Crystal record: In3Ga2AlP6 (Pm)

This crystal was built from Ga5AlP6 (Pm; itself made from GaP by substitution) by replacing 60% of the Ga by In in an ordered pattern.

Method
We optimised the atoms and lattice with plane-wave PBE in VASP, keeping the symmetry. We then ran G0W0@PBE (VASP) on the result. For comparison we relaxed it with the machine-learned potential PET-OMat-S.

Computing times, on virtual CPUs of a shared server
Method | k-points | One run
PBE (VASP) | 4×6×3 | not given
revTPSS (VASP) | 4×6×3 | not given
HSE06@PBE (GPAW) | 2×4×2 | 3.3 min on 2 CPUs
G0W0@PBE (VASP) | 2×3×1 | not given
PET-OMat-S | n/a | under 1 s on 1 CPU
One run is the wall time to compute the 12-atom cell from scratch, at fixed geometry with those k-points, plus any analysis of its bands, orbitals and charges, which differs between methods.

The G0W0@PBE gap is rough, as its k-mesh is coarse. The formation energy's elemental references include orthorhombic P.

Structure
data_In3Ga2AlP6
_symmetry_space_group_name_H-M 'Pm'
_symmetry_Int_Tables_number 6
_cell_length_a 7.03
_cell_length_b 4.044
_cell_length_c 9.921
_cell_angle_alpha 90
_cell_angle_beta 90.35
_cell_angle_gamma 90
loop_
_atom_site_label
_atom_site_fract_x
_atom_site_fract_y
_atom_site_fract_z
Al1 0.0002 0 0.9998
P1 0.4864 0.5 0.257
P2 0.0144 0 0.2421
P3 0.8194 0.5 0.59
P4 0.6816 0 0.9098
P5 0.3469 0 0.5766
P6 0.1511 0.5 0.9246
In1 0.4998 0.5 0.9997
Ga1 0.3335 0 0.3335
In2 0.1664 0.5 0.6672
In3 0.8339 0.5 0.3331
Ga2 0.6664 0 0.6665

Stability
At 0 K, PET-OMat-S finds no imaginary vibration in a supercell of 24 atoms. Its PBE energy of mixing from Ga5AlP6 and In5AlP6 in the Pm structure is +15 meV/atom.

Properties
Method | Band gap (eV) | Formation energy (eV/atom) | Volume per atom (Å³) | Bulk modulus (GPa)
PBE | 0.97 | −0.340 | 23.50 | n/a
G0W0@PBE | 1.58 | n/a | n/a | n/a
PET-OMat-S | n/a | −0.342 | 23.51 | 69

In PBE the gap is direct; the valence edge is mainly P p; the conduction edge is mainly P s and Ga s.